Relaxed structures: Mg2AgInS4

The amount of Bi in Mg2AgInS4 was varied, by putting it in place of one S atom in cells of 40, 16 and 8 atoms. In each cell the atoms and the lattice relaxed.

Mg2AgInS4 (I-42m), relaxed in rMS-RPBEl (VASP):
{"group": "I-42m", "cell": {"a": 5.854, "c": 11.348}, "sites": [["Ag", "2a", 0, 0, 0], ["In", "2b", 0, 0, 0.5], ["Mg", "4d", 0, 0.5, 0.25], ["S", "8i", 0.2428, 0.2428, 0.3705]]}

Bi substituting for S in Mg2AgInS4 (I-42m), 5% Bi, spin-polarized, relaxed in r2SCAN (our DFT code):
40
Lattice="-2.9927 -8.7412 5.6323 8.7167 -2.8403 5.6113 2.9446 8.7965 5.6931" pbc="T T T"
Ag 0.031 -0.014 0.046
Mg -0.219 -3.204 2.621
Mg 3.213 0.206 2.652
Bi 1.559 -1.577 4.069
S 4.512 1.573 4.183
In -0.1 -5.748 5.59
In -0.017 -0.011 5.745
In 5.826 0.1 5.671
Ag 2.82 2.829 5.66
Ag 3.136 -3.073 5.985
S 7.156 -4.369 7.03
S 4.421 4.388 6.988
S -1.449 -7.2 7.077
S 1.292 -4.36 7.13
S 7.253 1.492 7.133
S 4.408 -1.278 7.183
S 1.314 1.52 7.226
Mg 5.799 2.979 8.445
Mg 2.907 -5.694 8.454
Mg -0.099 -2.846 8.517
Mg 5.855 -2.825 8.485
Mg 2.842 0.113 8.515
Mg 8.752 0.062 8.471
S 4.167 -10.123 9.847
S 7.085 -7.269 9.796
S 4.305 -4.207 9.795
S 1.436 -1.427 9.828
S 7.323 -1.398 9.817
S 4.268 1.64 9.826
S 10.129 1.596 9.821
S 7.258 4.417 9.828
Ag 5.844 0.144 11.193
In 2.86 -2.834 11.278
In 8.695 2.998 11.264
Ag 5.757 -5.675 11.35
S 4.364 -1.405 12.637
S 7.184 -4.188 12.848
S 7.25 1.639 12.752
Mg 5.699 -2.79 14.158
Mg 8.561 0.091 14.159

Bi substituting for S in Mg2AgInS4 (I-42m), 5% Bi, spin-polarized, relaxed in PBEsol (our DFT code):
40
Lattice="-2.9661 -8.6804 5.6008 8.6612 -2.8266 5.5822 2.9231 8.7302 5.6558" pbc="T T T"
Ag 0.023 -0.011 0.037
Mg -0.223 -3.2 2.608
Mg 3.194 0.21 2.637
Bi 1.594 -1.618 4.054
S 4.46 1.583 4.183
In -0.105 -5.715 5.553
In 5.788 0.095 5.635
Ag 2.806 2.833 5.63
In -0.001 -0.022 5.68
Ag 3.116 -3.068 5.976
S 4.386 4.336 6.932
S -1.457 -7.18 7.019
S 7.145 -4.327 6.982
S 1.294 -4.326 7.08
S 4.372 -1.294 7.131
S 1.329 1.522 7.149
S 7.225 1.491 7.076
Mg 2.899 -5.656 8.409
Mg 5.831 -2.813 8.441
Mg 8.697 0.051 8.423
Mg 5.766 2.952 8.4
Mg -0.1 -2.82 8.458
Mg 2.822 0.108 8.456
S 4.163 -10.08 9.81
S 7.011 -7.206 9.768
S 4.301 -4.196 9.762
S 1.409 -1.4 9.784
S 7.258 -1.369 9.786
S 4.257 1.603 9.782
S 10.083 1.562 9.778
S 7.195 4.397 9.796
Ag 5.8 0.146 11.137
In 2.843 -2.811 11.21
In 8.648 2.971 11.204
Ag 5.712 -5.642 11.29
S 4.358 -1.383 12.544
S 7.126 -4.177 12.743
S 7.191 1.602 12.661
Mg 5.662 -2.779 14.072
Mg 8.508 0.071 14.071

Bi substituting for S in Mg2AgInS4 (I-42m), 12.5% Bi, spin-polarized, relaxed in r2SCAN (our DFT code):
16
Lattice="3.0704 2.9312 -5.6955 -2.9312 -3.0704 -5.6955 -5.8388 5.8388 0.1411" pbc="T T T"
Ag 0.123 -0.123 -11.287
Mg -2.876 -0.129 -8.449
Mg 0.129 2.876 -8.449
S -1.363 1.363 -7.193
Bi -4.178 4.178 -7.12
In 0.046 -0.046 -5.66
Ag -2.575 2.575 -5.344
S -1.491 -1.41 -4.192
S -4.424 1.311 -4.205
S 1.41 1.491 -4.192
S -1.311 4.424 -4.205
Mg -5.683 3.023 -2.908
Mg -3.023 5.683 -2.908
S -1.528 1.528 -1.447
S -4.38 4.38 -1.363
In -2.934 2.934 0.033

Bi substituting for S in Mg2AgInS4 (I-42m), 12.5% Bi, spin-polarized, relaxed in PBEsol (our DFT code) (doubtful):
16
Lattice="3.0122 2.9062 -5.754 -2.9062 -3.0122 -5.754 -5.7344 5.7344 0.1111" pbc="T T T"
Ag 0.08 -0.08 -11.419
Mg -2.846 -0.113 -8.531
Mg 0.113 2.846 -8.531
S -1.375 1.375 -7.226
Bi -4.091 4.091 -7.209
In 0.042 -0.042 -5.701
Ag -2.572 2.572 -5.426
S -1.509 -1.406 -4.269
S -4.343 1.285 -4.265
S 1.406 1.509 -4.269
S -1.285 4.343 -4.265
Mg -5.598 2.978 -2.98
Mg -2.978 5.598 -2.98
S -1.484 1.484 -1.452
S -4.334 4.334 -1.384
In -2.891 2.891 0.018

Bi substituting for S in Mg2AgInS4 (I-42m), 25% Bi, relaxed in r2SCAN (our DFT code):
8
Lattice="-0.2089 -6.136 -0.1475 6.136 0.2089 -0.1475 -3.3156 -3.0293 5.4762" pbc="T T T"
Ag -0.034 -6.311 0.474
S 1.33 -4.347 1.205
S 4.347 -1.33 1.205
Mg 2.957 -5.744 2.404
Mg -0.392 -3.165 2.552
Bi 1.324 -7.669 3.706
S -1.894 -4.451 3.978
In -0.363 -5.982 5.202

Bi substituting for S in Mg2AgInS4 (I-42m), 25% Bi, relaxed in PBEsol (our DFT code):
8
Lattice="-0.2191 -6.1598 -0.1466 6.1598 0.2191 -0.1466 -3.3377 -3.0412 5.2512" pbc="T T T"
Ag -0.018 -6.361 0.533
S 1.295 -4.367 1.127
S 4.367 -1.295 1.127
Mg 2.953 -5.734 2.294
Mg -0.426 -3.172 2.441
Bi 1.361 -7.74 3.521
S -1.943 -4.436 3.856
In -0.366 -6.013 4.934

Bi substituting for S in Mg2AgInS4 (I-42m), 25% Bi, relaxed in rMS-RPBEl (VASP):
8
Lattice="-0.2008 -6.1808 -0.1699 6.1808 0.2008 -0.1699 -3.3538 -3.0278 5.559" pbc="T T T"
Ag -0.109 -6.273 0.608
S 1.354 -4.375 1.189
S 4.375 -1.354 1.189
Mg 2.993 -5.791 2.394
Mg -0.39 -3.193 2.563
Bi 1.362 -7.743 3.747
S -1.911 -4.47 4.003
In -0.359 -6.023 5.185
